Relaxed structures: Ta2O5

The amount of Mn in Ta2O5 was varied, by putting it in place of one Ta atom in cells of 28 and 14 atoms. In each cell the atoms and the lattice relaxed.

Mn substituting for Ta in Ta2O5 (Pmmn), 12.5% Mn, spin-polarized, relaxed in HSE06:
28
Lattice="-3.8089 -0.0045 -3.8659 3.8089 -0.0045 -3.8659 0 -12.8109 -0.0156" pbc="T T T"
O 0.042 -10.851 -5.855
O -1.904 -4.589 -5.772
O 1.904 -4.524 -5.77
O 0.009 -1.883 -5.838
O -1.904 -8.284 -5.678
Ta -0.01 -10.9 -4.006
Ta -0.024 -1.883 -3.988
O -3.758 -12.781 -3.909
O -0.051 -12.781 -3.909
O -1.904 -10.328 -3.94
O -3.797 -8.695 -3.867
O -0.012 -8.695 -3.867
O 1.904 -6.434 -3.903
O -3.795 -4.061 -3.862
O -0.014 -4.061 -3.862
O -1.904 -2.393 -3.894
O 1.904 -2.389 -3.866
O 1.904 -10.403 -3.84
Mn -1.904 -8.362 -3.838
O -1.904 -6.543 -3.781
Ta -1.904 -4.694 -3.761
Ta 1.904 -4.532 -3.769
Ta 1.904 -8.268 -3.612
O -0.042 -10.846 -1.989
O -1.904 -8.454 -2.007
O -0.009 -1.879 -1.972
Ta 0.01 -10.896 -0.14
Ta 0.024 -1.878 -0.122

Mn substituting for Ta in Ta2O5 (Pmmn), 12.5% Mn, spin-polarized, relaxed in PBEsol:
28
Lattice="-3.8187 -0.0086 -3.8563 3.8187 -0.0086 -3.8563 0 -12.7727 -0.0291" pbc="T T T"
O 0.02 -8.682 -7.705
O 0.012 -10.818 -5.864
O 0.041 -1.903 -5.801
O -1.909 -8.272 -5.646
Ta -0.017 -10.845 -3.997
O 1.909 -6.431 -3.95
O -3.749 -12.742 -3.913
O -0.07 -12.742 -3.913
O 1.909 -10.373 -3.888
O -1.909 -10.3 -3.91
Ta -1.909 -4.667 -3.886
Ta 1.909 -4.534 -3.898
O -3.807 -4.064 -3.876
O -0.011 -4.064 -3.876
O -1.909 -2.408 -3.921
Ta -3.797 -1.877 -3.86
Ta -0.022 -1.877 -3.86
O -0.02 -8.673 -3.848
O -1.909 -6.539 -3.785
O 1.909 -2.374 -3.833
Mn -1.909 -8.328 -3.691
Ta 1.909 -8.268 -3.59
O -0.012 -10.809 -2.008
O -1.909 -8.41 -2.046
O 1.909 -4.604 -1.951
O -1.909 -4.484 -1.955
O -0.041 -1.894 -1.944
Ta 0.017 -10.837 -0.141

Mn substituting for Ta in Ta2O5 (Pmmn), 25% Mn, spin-polarized, relaxed in HSE06:
14
Lattice="-3.7993 0 0 0 -0.0016 -3.8708 0 -12.6122 -0.0067" pbc="T T T"
O 0 -12.556 -3.869
O -1.9 -10.124 -3.865
O 0 -8.534 -3.858
O -1.9 -2.377 -3.867
Ta 0 -1.847 -3.753
Mn -1.9 -8.198 -3.727
O 0 -10.654 -1.963
O -1.9 -8.206 -1.965
O -1.9 -4.542 -1.974
O 0 -1.858 -1.905
Ta 0 -10.656 -0.113
Ta -1.9 -4.575 -0.112
O -1.9 -6.453 -0.033
O 0 -4.025 -0.013

Mn substituting for Ta in Ta2O5 (Pmmn), 25% Mn, spin-polarized, relaxed in PBEsol:
14
Lattice="-3.7903 0 0 0 -0.0104 -3.8818 0 -12.5648 -0.0349" pbc="T T T"
O 0 -8.477 -3.898
Ta 0 -1.831 -3.802
Mn -1.895 -8.158 -3.582
O 0 -10.62 -2.032
O -1.895 -8.206 -1.988
O -1.895 -4.576 -1.995
O 0 -1.875 -1.93
Ta 0 -10.578 -0.182
Ta -1.895 -4.558 -0.115
O 0 -12.497 -0.049
O -1.895 -10.064 -0.034
O -1.895 -6.452 -0.02
O 0 -4.02 -0.029
O -1.895 -2.376 -0.015

Mn substituting for Ta in Ta2O5 (Pmmn), 25% Mn, spin-polarized, relaxed in r2SCAN:
14
Lattice="-3.8127 0 0 0 -0.0009 -3.8971 0 -12.4893 -0.0043" pbc="T T T"
O 0 -8.421 -3.814
Ta 0 -1.81 -3.779
Mn -1.906 -8.105 -3.547
O 0 -10.55 -2.007
O -1.906 -8.152 -1.953
O -1.906 -4.548 -2.019
O 0 -1.868 -1.93
Ta 0 -10.494 -0.173
Ta -1.906 -4.528 -0.164
O 0 -12.417 -0.009
O -1.906 -9.992 -0.025
O -1.906 -6.425 -0.045
O 0 -4.01 -0.039
O -1.906 -2.354 -0.013
